Ba2Pt2Au2BiAsP2 (P4mm)

Ba2Pt2Au2BiAsP2 was derived from BaPtAuBiSb (P21/m) by replacing 50% of the Bi by As in an ordered pattern, then replacing Sb by P.

How was it computed?
r2SCAN: meta-GGA DFT (VASP), gave the structure
PBEsol: plane-wave DFT (VASP), relaxed for itself
MACE-MPA-0: machine-learned potential, relaxed for itself

Computing times, on virtual CPUs of a shared Intel Xeon server
Method | k-points | One run
r2SCAN (VASP) | 6×6×3 | 3.9 min on 2 CPUs
PBEsol (VASP) | 6×6×3 | 3.6 min on 2 CPUs
TPSS (VASP) | 6×6×3 | 11 min on 1 CPU
MACE-MPA-0 | n/a | under 1 s on 1 CPU
One run is the wall time to compute the 10-atom cell from scratch, at fixed geometry with those k-points, plus any analysis of its bands, orbitals and charges, which differs between methods.

In a related crystal, the density of states at E_F still moved on a denser k-mesh. The formation energy's elemental references include orthorhombic P. The density of states is a broadened average over interpolated bands, and can be 20% or more from the value at the Fermi level itself.

Where are the atoms?
{"space_group": "P4mm (No. 99)", "abc_angstrom": [4.568, 4.568, 10.707], "angles": [90, 90, 90], "sites": [["P", "2c", 0, 0.5, 0.5071], ["Ba", "1b", 0.5, 0.5, 0.2759], ["Ba", "1a", 0, 0, 0.7362], ["Pt", "1b", 0.5, 0.5, 0.595], ["Pt", "1a", 0, 0, 0.4229], ["Au", "2c", 0, 0.5, 0.9812], ["As", "1b", 0.5, 0.5, 0.8465], ["Bi", "1a", 0, 0, 0.147]]}

What is known of its stability?
At 0 K, MACE-MPA-0 finds no imaginary vibration in a supercell of 40 atoms.

What does the calculation predict?
Method | Formation energy (eV/atom) | Volume per atom (Å³) | Bulk modulus (GPa) | Density of states at E_F (states/eV per atom)
r2SCAN | −0.791 | 22.34 | n/a | 0.31
PBEsol | −0.753 | 21.58 | n/a | 0.30
MACE-MPA-0 | −0.689 | 22.78 | 77 | n/a

It has no band gap in r2SCAN.